Relaxed structures: AgSeO3

Sheets with different numbers of (001) layers were taken from layered AgSeO3, stacked as in the bulk. Indices refer to the conventional cell of the ordered crystal (P21/m). Each sheet stands free in vacuum, and its atoms and in-plane lattice relaxed.

AgSeO3 (P21/m), relaxed in rVV10:
{"group": "P2_1/m", "cell": {"a": 3.626, "b": 5.443, "c": 7.508, "beta": 98.54}, "sites": [["Ag", "2e", 0.1944, 0.75, 0.3382], ["O", "2e", 0.2197, 0.75, 0.9848], ["O", "4f", 0.304, 0.0041, 0.6707], ["Se", "2e", 0.4732, 0.75, 0.8159]]}

AgSeO3 (P21/m), relaxed in r2SCAN+rVV10:
{"group": "P2_1/m", "cell": {"a": 3.565, "b": 5.342, "c": 7.322, "beta": 96.97}, "sites": [["Ag", "2e", 0.2021, 0.75, 0.3362], ["O", "2e", 0.2314, 0.75, 0.9898], ["O", "4f", 0.2949, 0.003, 0.6719], ["Se", "2e", 0.4681, 0.75, 0.8114]]}

A sheet of AgSeO3 (P21/m), 1 layer, relaxed in r2SCAN+D3(BJ):
10
Lattice="5.3977 0 0 0 3.5093 0 0 0 18.0206" pbc="T T F"
Ag 4.048 0.477 6.64
O 2.74 2.246 6.588
O 5.356 2.246 6.588
Se 1.349 1.739 7.548
O 1.349 2.691 8.878
O 4.048 0.819 9.143
Se 4.048 1.77 10.473
O 0.041 1.263 11.432
O 2.657 1.263 11.432
Ag 1.349 3.032 11.381

A sheet of AgSeO3 (P21/m), 1 layer, relaxed in rVV10:
10
Lattice="5.5112 0 0 0 3.5609 0 0 0 18.0206" pbc="T T F"
O 2.808 2.203 6.542
O 5.459 2.203 6.542
Ag 4.133 0.408 6.59
Se 1.378 1.725 7.552
O 1.378 2.769 8.856
O 4.133 0.792 9.165
Se 4.133 1.836 10.469
Ag 1.378 3.153 11.43
O 0.052 1.358 11.478
O 2.704 1.358 11.478

A sheet of AgSeO3 (P21/m), 1 layer, relaxed in r2SCAN+rVV10:
10
Lattice="5.3916 0 0 0 3.505 0 0 0 18.0206" pbc="T T F"
O 2.736 2.239 6.598
O 5.351 2.239 6.598
Ag 4.044 0.471 6.653
Se 1.348 1.73 7.559
O 1.348 2.686 8.888
O 4.044 0.819 9.132
Se 4.044 1.775 10.462
O 0.04 1.267 11.422
O 2.655 1.267 11.422
Ag 1.348 3.034 11.368

A sheet of AgSeO3 (P21/m), 2 layers, relaxed in r2SCAN+D3(BJ):
20
Lattice="5.3703 0 0 0 3.5339 0 0 0 25.4499" pbc="T T F"
O 2.727 2.368 6.629
O 5.328 2.368 6.629
Ag 4.028 0.584 6.67
Se 1.343 1.87 7.599
O 1.343 2.828 8.926
O 4.028 0.947 9.148
Se 4.028 1.932 10.454
O 0.019 1.427 11.454
O 2.666 1.427 11.454
Ag 1.343 3.208 11.497
Ag 4.028 1.405 13.953
O 2.704 3.186 13.996
O 5.351 3.186 13.996
Se 1.343 2.681 14.996
O 1.343 0.132 16.302
O 4.028 1.786 16.524
Se 4.028 2.743 17.85
Ag 1.343 0.495 18.78
O 0.042 2.245 18.821
O 2.643 2.245 18.821

A sheet of AgSeO3 (P21/m), 2 layers, relaxed in rVV10:
20
Lattice="5.4735 0 0 0 3.5909 0 0 0 25.4499" pbc="T T F"
O 2.789 2.197 6.525
O 5.421 2.197 6.525
Ag 4.105 0.386 6.562
Se 1.368 1.73 7.547
O 1.368 2.783 8.845
O 4.105 0.806 9.118
Se 4.105 1.904 10.378
O 0.024 1.443 11.448
O 2.712 1.443 11.448
Ag 1.368 3.251 11.501
Ag 4.105 1.437 13.949
O 2.761 3.245 14.002
O 5.449 3.245 14.002
Se 1.368 2.784 15.072
O 1.368 0.29 16.332
O 4.105 1.904 16.605
Se 4.105 2.958 17.903
Ag 1.368 0.711 18.888
O 0.052 2.491 18.925
O 2.684 2.491 18.925

A sheet of AgSeO3 (P21/m), 2 layers, relaxed in r2SCAN+rVV10:
20
Lattice="5.365 0 0 0 3.5306 0 0 0 25.4499" pbc="T T F"
Ag 4.024 0.581 6.705
O 2.724 2.364 6.661
O 5.324 2.364 6.661
Se 1.341 1.864 7.632
O 1.341 2.824 8.96
O 4.024 0.946 9.159
Se 4.024 1.936 10.463
O 0.017 1.429 11.467
O 2.665 1.429 11.467
Ag 1.341 3.208 11.512
Ag 4.024 1.401 13.938
O 2.7 3.18 13.983
O 5.348 3.18 13.983
Se 1.341 2.673 14.987
O 1.341 0.133 16.291
O 4.024 1.785 16.49
Se 4.024 2.745 17.818
Ag 1.341 0.497 18.745
O 0.041 2.245 18.789
O 2.641 2.245 18.789
